Y5Mg (P-6m2)

This crystal was derived from Ca5Mg (P-6m2) by replacing Ca by Y.

r2SCAN: meta-GGA DFT (our DFT code), gave the structure
HSE06: hybrid DFT (our DFT code), relaxed for itself

Computing times, on virtual CPUs of a shared AMD EPYC server
Method | k-points | One run
r2SCAN (our DFT code) | 12×12×2 | 52 s on 1 CPU
r2SCAN+SOC (our DFT code) | 12×12×2 | 62 s on 2 CPUs
MS1 (VASP) | 12×12×2 | not given
HSE06 (our DFT code) | 10×10×2 | 52 s on 4 CPUs
HSEsol+SOC (our DFT code) | 10×10×2 | 2.4 min on 16 CPUs
One run is the wall time to compute the 6-atom cell from scratch, at fixed geometry with those k-points, plus any analysis of its bands, orbitals and charges, which differs between methods.

The plasma energy is the unscreened one, from the bands' slopes on the Fermi surface, which was sampled on a fine grid of its own, and not on the k-mesh. It is not the plasmon's energy, which is shifted by transitions between bands. Among metals that have been measured, Drude fits to optical data mostly come within 10% of such values for simple and noble metals. They are up to about 40% lower for transition metals and their compounds, and lower still for strongly correlated ones. The mean over directions is a root mean square. The product ρλ of resistivity and mean free path follows from the Fermi surface alone, which was sampled on a fine grid of its own, and not on the k-mesh. It assumes one mean free path λ for all electrons, and gives neither ρ nor λ by itself. The smaller it is, the less resistivity a thin film's or wire's surfaces add. As a guide to real films it is rough: among metals that have been measured, fits to resistivity against thickness match it for some, and are larger for most, at times tenfold. The mean over directions is a harmonic one. HSE06 tends to make a metal's bands too wide and its moments too large, so a GGA is often nearer to measurement.

Method | Formation energy (eV/atom) | Volume per atom (Å³) | Drude plasma energy (mean over directions), in eV | Resistivity times mean free path, ρλ (mean over directions), in 10⁻¹⁶ Ω m²
r2SCAN | 0.044 | 32.20 | 2.45 | 17.7
HSE06 | 0.032 | 32.73 | n/a | n/a

It has no band gap in r2SCAN, and the states at the Fermi level are mainly Y d. It has none in HSE06 or HSEsol+SOC either. Local-orbital rev-vdW-DF2 in the program CP2K has no result, as it failed a test of convergence.

At 0 K, PBEsol in our DFT code finds no imaginary vibration in a supercell of 192 atoms. In r2SCAN it is unstable against its elements.

The crystal is hexagonal, P-6m2 (No. 187), with a = 3.639 Å, c = 16.852 Å. Its sites are Mg 1b (0, 0, 1/2); Y 1e (2/3, 1/3, 0), 2i (2/3, 1/3, 0.3402), 2g (0, 0, 0.1710).